BaSrGe3 (Cmcm)

The starting structure is a calculated one from the Alexandria database (agm003728715).

Method
We optimised the atoms and lattice with plane-wave r2SCAN in our DFT code, keeping the symmetry. For comparison we relaxed it with PBEsol (our DFT code) and the machine-learned potential PET-OMAD-S.

Computing times, on virtual CPUs of a shared AMD EPYC server
Method | k-points | One run
r2SCAN (our DFT code) | 8×7×7 | 87 s on 2 CPUs
r2SCAN (GPAW) | 8×7×7 | not given
PBEsol (our DFT code) | 8×7×7 | 2 min on 1 CPU
r2SCAN+D3(BJ)-ATM (our DFT code) | 8×7×7 | 80 s on 1 CPU
HSE06 (our DFT code) | 8×7×7 | 48 s on 16 CPUs
HISS (our DFT code) | 8×7×7 | 51 s on 16 CPUs
PET-OMAD-S | n/a | under 1 s on 1 CPU
One run is the wall time to compute the 10-atom cell from scratch, at fixed geometry with those k-points, plus any analysis of its bands, orbitals and charges, which differs between methods.

The density of states is a broadened average over interpolated bands, and can be 20% or more from the value at the Fermi level itself.

Structure
data_BaSrGe3
_symmetry_space_group_name_H-M 'Cmcm'
_symmetry_Int_Tables_number 63
_cell_length_a 4.927
_cell_length_b 27.45
_cell_length_c 4.222
_cell_angle_alpha 90
_cell_angle_beta 90
_cell_angle_gamma 90
loop_
_atom_site_label
_atom_site_fract_x
_atom_site_fract_y
_atom_site_fract_z
Ge1 0 0.6236 0.25
Ge2 0 0.5253 0.25
Ge3 0 0.3214 0.25
Sr1 0 0.2021 0.25
Ba1 0 0.0741 0.75

Properties
Property | r2SCAN | PBEsol | PET-OMAD-S
Formation energy (eV/atom) | −0.617 | −0.589 | −0.572
Volume per atom (Å³) | 28.55 | 27.48 | 27.65
Bulk modulus (GPa) | n/a | n/a | 40
Density of states at E_F (states/eV per atom) | 0.50 | 0.53 | n/a
Highest phonon at Γ (cm⁻¹) | n/a | 226 | 234

It has no band gap in r2SCAN. It has none in HSE06 or HISS either.

Stability
At 0 K, PBEsol finds it unstable, with imaginary vibration at the zone centre (down to 34i cm⁻¹).